Relaxed structures: KLaSn2O6

Biaxial strain was applied to KLaSn2O6 in the (001) plane. Positive strain is tensile. The atoms and the rest of the lattice relaxed, so that the only stress is the imposed one.

KLaSn2O6 (I-42m), unstable to distortion according to a learned potential, relaxed in PBEsol+D3 (SIESTA):
{"group": "I-42m", "cell": {"a": 5.662, "c": 8.353}, "sites": [["K", "2a", 0, 0, 0], ["La", "2b", 0, 0, 0.5], ["O", "4c", 0, 0.5, 0], ["O", "8i", 0.1861, 0.1861, 0.2699], ["Sn", "4d", 0, 0.5, 0.25]]}

KLaSn2O6 (I-42m), -0.75% biaxial strain in the (001) plane, relaxed in PBEsol (VASP):
{"group": "I-42m", "cell": {"a": 5.615, "c": 8.32}, "sites": [["K", "2a", 0, 0, 0], ["La", "2b", 0, 0, 0.5], ["O", "4c", 0, 0.5, 0], ["O", "8i", 0.1897, 0.1897, 0.2709], ["Sn", "4d", 0, 0.5, 0.25]]}

KLaSn2O6 (I-42m), -0.75% biaxial strain in the (001) plane, relaxed in PBEsol+D3 (SIESTA):
{"group": "I-42m", "cell": {"a": 5.62, "c": 8.398}, "sites": [["K", "2a", 0, 0, 0], ["La", "2b", 0, 0, 0.5], ["O", "4c", 0, 0.5, 0], ["O", "8i", 0.1844, 0.1844, 0.2695], ["Sn", "4d", 0, 0.5, 0.25]]}

KLaSn2O6 (I-42m), -1.5% biaxial strain in the (001) plane, relaxed in PBEsol (VASP):
{"group": "I-42m", "cell": {"a": 5.573, "c": 8.37}, "sites": [["K", "2a", 0, 0, 0], ["La", "2b", 0, 0, 0.5], ["O", "4c", 0, 0.5, 0], ["O", "8i", 0.1881, 0.1881, 0.2707], ["Sn", "4d", 0, 0.5, 0.25]]}

KLaSn2O6 (I-42m), -1.5% biaxial strain in the (001) plane, relaxed in PBEsol+D3 (SIESTA):
{"group": "I-42m", "cell": {"a": 5.577, "c": 8.447}, "sites": [["K", "2a", 0, 0, 0], ["La", "2b", 0, 0, 0.5], ["O", "4c", 0, 0.5, 0], ["O", "8i", 0.1825, 0.1825, 0.2691], ["Sn", "4d", 0, 0.5, 0.25]]}

KLaSn2O6 (I-42m), -2.25% biaxial strain in the (001) plane, relaxed in PBEsol (VASP):
{"group": "I-42m", "cell": {"a": 5.53, "c": 8.422}, "sites": [["K", "2a", 0, 0, 0], ["La", "2b", 0, 0, 0.5], ["O", "4c", 0, 0.5, 0], ["O", "8i", 0.1863, 0.1863, 0.2706], ["Sn", "4d", 0, 0.5, 0.25]]}

KLaSn2O6 (I-42m), -2.25% biaxial strain in the (001) plane, relaxed in PBEsol+D3 (SIESTA):
{"group": "I-42m", "cell": {"a": 5.535, "c": 8.496}, "sites": [["K", "2a", 0, 0, 0], ["La", "2b", 0, 0, 0.5], ["O", "4c", 0, 0.5, 0], ["O", "8i", 0.1806, 0.1806, 0.2688], ["Sn", "4d", 0, 0.5, 0.25]]}

KLaSn2O6 (I-42m), -2.25% biaxial strain in the (001) plane, other dimensions held, relaxed in PBEsol (VASP):
{"group": "I-42m", "cell": {"a": 5.53, "c": 8.274}, "sites": [["K", "2a", 0, 0, 0], ["La", "2b", 0, 0, 0.5], ["O", "4c", 0, 0.5, 0], ["O", "8i", 0.1875, 0.1875, 0.2693], ["Sn", "4d", 0, 0.5, 0.25]]}

KLaSn2O6 (I-42m), -2.25% biaxial strain in the (001) plane, other dimensions held, relaxed in PBEsol+D3 (SIESTA):
{"group": "I-42m", "cell": {"a": 5.535, "c": 8.353}, "sites": [["K", "2a", 0, 0, 0], ["La", "2b", 0, 0, 0.5], ["O", "4c", 0, 0.5, 0], ["O", "8i", 0.1819, 0.1819, 0.2676], ["Sn", "4d", 0, 0.5, 0.25]]}
